Monoclinic Nb2WSiGe5 from first principles

This crystal was modelled from Nb2WSi6 (C222) by replacing 83.3% of the Si by Ge in an ordered pattern.

Structure relaxed by r2SCAN in a DFT program. Relaxed separately: PBEsol and the machine-learned potential PET-OMAD-S.

Computing times, on virtual CPUs of a shared AMD EPYC server
Method | k-points | One run
r2SCAN | 7×7×5 | 2 min on 1 CPU
PBEsol | 7×7×5 | 87 s on 1 CPU
PET-OMAD-S | n/a | under 1 s on 1 CPU
One run is the wall time to compute the 9-atom cell from scratch, at fixed geometry with those k-points, plus any analysis of its bands, orbitals and charges, which differs between methods.

The density of states is a broadened average over interpolated bands, and can be 20% or more from the value at the Fermi level itself.

The crystal is monoclinic (C2). Its primitive cell in POSCAR format:
Nb2WSiGe5
1.0
2.4422 -4.2662 -0.0022
2.4422 4.2662 -0.0022
-0.006 0 6.695
Ge Si Nb W
5 1 2 1
Direct
0.6645 0.3355 0
0.827 0.6645 0.3324
0.174 0.34 0.327
0.66 0.826 0.673
0.3355 0.173 0.6676
0.3368 0.6632 0
0.0036 0.5014 0.6694
0.4986 0.9964 0.3306
0.0001 0.9999 0

Property | r2SCAN | PBEsol | PET-OMAD-S
Formation energy (eV/atom) | −0.191 | −0.327 | −0.333
Volume per atom (Å³) | 15.50 | 15.28 | 15.25
Bulk modulus (GPa) | 170 | 174 | 162
Density of states within 0.4 eV of E_F (states/eV per atom) | 0.32 | 0.35 | n/a
Shear modulus (GPa) | 128 | 127 | 109
Debye temperature from elasticity (K) | 495 | 492 | 458

It has no band gap in r2SCAN, and the states at the Fermi level are mainly Nb d and W d.

At 0 K, PBEsol finds no imaginary vibration at the zone centre. Its r2SCAN energy of mixing from Nb2WSi6 and Nb2WGe6 in the C222 structure is +12 meV/atom.